Tetragonal Zn2MnP2O9 from first principles

The starting structure is that of Zn2VP2O9 (I4cm), with V replaced by Mn.

Method
VASP relaxed the atoms and the lattice in PBE+U, with PBE PAW potentials (O, P, Mn_pv, Zn), a 520 eV cutoff, Gaussian smearing of 0.05 eV, U = 3.9 eV on Mn d and 4×4×4 k-points along the computed cell's own vectors. r2SCAN was run once at that geometry, with no U, from the same starting spins. The spins are collinear and spin–orbit coupling is left out, so no moment has an orbital part. An atom's moment is the part within a sphere round it, so the atoms' moments needn't add up to the cell's. In a test, such moments on V to Ni lay typically 0.2 to 0.4 μB from measured ordered moments. In a test, a search of spin orders like the one below ended with antiparallel spins for three in four known antiferromagnets, and with parallel ones for seven in eight ferromagnets.

Computing times, on virtual CPUs of a shared Intel Xeon server
Method | k-points | Work | Runs | Total CPU time
PBE+U (VASP) | 4×4×4 | 1 cell of 28 atoms, relaxed | 6 | 7.2 h
r2SCAN (VASP) | 4×4×4 | 1 cell of 28 atoms, fixed geometry | 1 | 96 min
A total includes any relaxation, mostly from another method's geometry, and further runs for band edges, spin states, other properties or references, whose cells and meshes can differ.

A machine-learned potential finds that the relaxed structure, once disturbed, distorts and gains about 32 meV per atom or more. In a metal, r2SCAN tends to overstate moments. The PBE+U formation energy is against the pure elements, each relaxed by the same method but with no U on Mn. It includes the fitted corrections of Wang et al. (2021) that the Materials Project uses: −0.687 eV for each O and −1.668 eV for each Mn. In a test on known compounds, such values lay typically 0.05 eV per atom from measured enthalpies, and over 0.18 in one case of ten. It doesn't show whether the crystal is stable against other compounds.

Structure
The crystal is tetragonal, I4cm (No. 108), with a = 9.103 Å, c = 9.146 Å. These and the sites are of the conventional cell, and the computed one has 28 atoms.

Element | Site | Position | Spin moment in PBE+U (μB) | Spin moment in r2SCAN (μB)
O | 4a | 0, 0, 0.0711 | −0.46 | 0.31
O | 8c | 0.3966, 0.1034, 0.2657 | 0.00 | 0.00
O | 16d | 0.1386, 0.1734, 0.3454 | −0.04 | −0.02
O | 8c | 0.1508, 0.3492, 0.0336 | 0.00 | 0.00
P | 8c | 0.3072, 0.1928, 0.3808 | 0.01 | 0.00
Mn | 4a | 0, 0, 0.3850 | 3.62 | 2.60
Zn | 8c | 0.1185, 0.3815, 0.2373 | 0.00 | 0.00

Results
Net spin moment of the 28-atom cell: PBE+U gives 6.00 μB, r2SCAN gives 6.00 μB
Formation energy: PBE+U gives −2.188 eV/atom
Volume: PBE+U gives 13.53 Å³ per atom

In PBE+U the state given has antiparallel spins that don't cancel, and no gap or one of under 0.1 eV. Its spins started with sizes of 5 μB on Mn. The crystal was first relaxed from a start with parallel spins, and one other pattern of signs was then tried at that geometry. The first state is the one given. The other had antiparallel spins that cancel, and lay 244 meV per atom of Mn above it. An order that wasn't tried may lie lower. The relaxation kept the symmetry of the atoms and their starting spins. Any distortions of under 0.02 Å were then averaged out. r2SCAN reached another spin state than PBE+U did.